Relaxed structures: SnCdTe2

Shear strain was applied to SnCdTe2 between [1-100] and [11-20]. The strain is the decrease of the right angle between them, in hundredths of a radian. Indices refer to the conventional cell of the ordered crystal (R3m). Only the atoms relaxed in the strained cells.

SnCdTe2 (R3m), relaxed in PBE+D3(BJ) (VASP):
{"group": "R3m", "cell": {"a": 4.414, "c": 24.807}, "sites": [["Cd", "3a", 0, 0, 0.9941], ["Sn", "3a", 0, 0, 0.1095], ["Te", "3a", 0, 0, 0.6171], ["Te", "3a", 0, 0, 0.8371]]}

SnCdTe2 (R3m), +1.5% shear strain between [1-100] and [11-20], relaxed in PBE+D3(BJ) (VASP):
4
Lattice="3.806 -2.1783 0 -0.0331 -4.4139 0 -1.2576 2.1974 -8.2693" pbc="T T T"
Sn 2.513 -4.381 -5.553
Te -0.002 0.003 -4.042
Te 1.259 -2.216 -1.23
Cd 0.002 0.001 -0.148

SnCdTe2 (R3m), +3% shear strain between [1-100] and [11-20], relaxed in PBE+D3(BJ) (VASP):
4
Lattice="3.7894 -2.1496 0 -0.0662 -4.4139 0 -1.2411 2.1878 -8.2693" pbc="T T T"
Sn 2.478 -4.35 -5.552
Te -0.003 0.005 -4.043
Te 1.244 -2.222 -1.23
Cd 0.003 0.004 -0.148

SnCdTe2 (R3m), +4.5% shear strain between [1-100] and [11-20], relaxed in PBE+D3(BJ) (VASP):
4
Lattice="3.7729 -2.1209 0 -0.0993 -4.4139 0 -1.2245 2.1783 -8.2693" pbc="T T T"
Sn 2.442 -4.315 -5.552
Te -0.005 0.01 -4.043
Te 1.231 -2.233 -1.229
Cd 0.006 0.003 -0.148
